Relaxed structures: MgVO2

In MgVO2, one Mg atom in 8 was replaced by Sr or Y. All runs used one cell of 32 atoms, in which the atoms and the lattice relaxed.

MgVO2 (C2/m), spin-polarized, relaxed in r2SCAN:
{"group": "C2/m", "cell": {"a": 5.067, "b": 3.023, "c": 5.289, "beta": 109.16}, "sites": [["Mg", "2a", 0, 0, 0], ["O", "4i", 0.2486, 0.5, 0.2374], ["V", "2d", 0, 0.5, 0.5]]}

MgVO2 (C2/m), spin-polarized, relaxed in r2SCAN+rVV10:
{"group": "C2/m", "cell": {"a": 5.05, "b": 3.015, "c": 5.278, "beta": 109.18}, "sites": [["Mg", "2a", 0, 0, 0], ["O", "4i", 0.2485, 0.5, 0.2373], ["V", "2d", 0, 0.5, 0.5]]}

Sr substituting for Mg in MgVO2 (C2/m), 1 in 8, spin-polarized, relaxed in r2SCAN:
{"group": "C2/m", "cell": {"a": 12.133, "b": 6.165, "c": 8.598, "beta": 91.84}, "sites": [["Mg", "2b", 0, 0.5, 0], ["Mg", "4i", 0.2488, 0, 0.498], ["Mg", "8j", 0.1275, 0.2552, 0.2546], ["O", "4i", 0.0032, 0.5, 0.246], ["O", "4i", 0.005, 0, 0.2661], ["O", "4i", 0.2463, 0, 0.2534], ["O", "4i", 0.2486, 0.5, 0.2603], ["O", "8j", 0.1288, 0.2523, 0.4962], ["O", "8j", 0.1319, 0.276, 0.007], ["Sr", "2a", 0, 0, 0], ["V", "2c", 0, 0, 0.5], ["V", "2d", 0, 0.5, 0.5], ["V", "4i", 0.2438, 0, 0.9948], ["V", "8j", 0.1255, 0.2513, 0.7483]]}

Sr substituting for Mg in MgVO2 (C2/m), 1 in 8, spin-polarized, relaxed in PBEsol:
{"group": "C2/m", "cell": {"a": 12.006, "b": 6.1, "c": 8.491, "beta": 93.27}, "sites": [["Mg", "2b", 0, 0.5, 0], ["Mg", "4i", 0.2498, 0, 0.495], ["Mg", "8j", 0.1272, 0.2542, 0.2539], ["O", "4i", 0.0022, 0.5, 0.2456], ["O", "4i", 0.0071, 0, 0.2675], ["O", "4i", 0.2479, 0, 0.2482], ["O", "4i", 0.2483, 0.5, 0.264], ["O", "8j", 0.1279, 0.251, 0.497], ["O", "8j", 0.1343, 0.2783, 0.0071], ["Sr", "2a", 0, 0, 0], ["V", "2c", 0, 0, 0.5], ["V", "2d", 0, 0.5, 0.5], ["V", "4i", 0.2393, 0, 0.9825], ["V", "8j", 0.1256, 0.2472, 0.7504]]}

Sr substituting for Mg in MgVO2 (C2/m), 1 in 8, spin-polarized, relaxed in r2SCAN+rVV10:
{"group": "C2/m", "cell": {"a": 12.095, "b": 6.148, "c": 8.573, "beta": 91.9}, "sites": [["Mg", "2b", 0, 0.5, 0], ["Mg", "4i", 0.2488, 0, 0.4979], ["Mg", "8j", 0.1274, 0.2551, 0.2544], ["O", "4i", 0.0031, 0.5, 0.2459], ["O", "4i", 0.0051, 0, 0.2661], ["O", "4i", 0.2462, 0, 0.2531], ["O", "4i", 0.2486, 0.5, 0.2603], ["O", "8j", 0.1288, 0.2523, 0.4962], ["O", "8j", 0.132, 0.2762, 0.0071], ["Sr", "2a", 0, 0, 0], ["V", "2c", 0, 0, 0.5], ["V", "2d", 0, 0.5, 0.5], ["V", "4i", 0.2435, 0, 0.9943], ["V", "8j", 0.1255, 0.2511, 0.7485]]}

Y substituting for Mg in MgVO2 (C2/m), 1 in 8, spin-polarized, relaxed in r2SCAN:
{"group": "C2/m", "cell": {"a": 12.009, "b": 6.166, "c": 8.534, "beta": 91.75}, "sites": [["Mg", "2b", 0, 0.5, 0], ["Mg", "4i", 0.2489, 0, 0.4975], ["Mg", "8j", 0.1283, 0.2566, 0.2536], ["O", "4i", 0.003, 0.5, 0.2468], ["O", "4i", 0.0064, 0, 0.2592], ["O", "4i", 0.2471, 0, 0.2535], ["O", "4i", 0.2487, 0.5, 0.2608], ["O", "8j", 0.1277, 0.2744, 0.0079], ["O", "8j", 0.1284, 0.2511, 0.4964], ["V", "2c", 0, 0, 0.5], ["V", "2d", 0, 0.5, 0.5], ["V", "4i", 0.24, 0, 0.994], ["V", "8j", 0.1255, 0.2511, 0.7502], ["Y", "2a", 0, 0, 0]]}

Y substituting for Mg in MgVO2 (C2/m), 1 in 8, spin-polarized, relaxed in PBEsol:
{"group": "C2/m", "cell": {"a": 11.926, "b": 6.069, "c": 8.425, "beta": 92.95}, "sites": [["Mg", "2b", 0, 0.5, 0], ["Mg", "4i", 0.25, 0.5, 0.5057], ["Mg", "8j", 0.128, 0.2554, 0.254], ["O", "4i", 0.0022, 0.5, 0.2462], ["O", "4i", 0.0103, 0, 0.2615], ["O", "4i", 0.248, 0.5, 0.2643], ["O", "4i", 0.249, 0, 0.2473], ["O", "8j", 0.128, 0.2501, 0.4981], ["O", "8j", 0.1298, 0.2748, 0.0082], ["V", "2c", 0, 0, 0.5], ["V", "2d", 0, 0.5, 0.5], ["V", "4i", 0.2362, 0, 0.9818], ["V", "8j", 0.1256, 0.2454, 0.7534], ["Y", "2a", 0, 0, 0]]}

Y substituting for Mg in MgVO2 (C2/m), 1 in 8, spin-polarized, relaxed in r2SCAN+rVV10:
{"group": "C2/m", "cell": {"a": 11.975, "b": 6.148, "c": 8.511, "beta": 91.82}, "sites": [["Mg", "2b", 0, 0.5, 0], ["Mg", "4i", 0.249, 0, 0.4974], ["Mg", "8j", 0.1282, 0.2565, 0.2536], ["O", "4i", 0.003, 0.5, 0.2468], ["O", "4i", 0.0066, 0, 0.2594], ["O", "4i", 0.247, 0, 0.2532], ["O", "4i", 0.2486, 0.5, 0.2609], ["O", "8j", 0.1278, 0.2746, 0.0079], ["O", "8j", 0.1285, 0.2511, 0.4964], ["V", "2c", 0, 0, 0.5], ["V", "2d", 0, 0.5, 0.5], ["V", "4i", 0.2398, 0, 0.9937], ["V", "8j", 0.1255, 0.251, 0.7503], ["Y", "2a", 0, 0, 0]]}
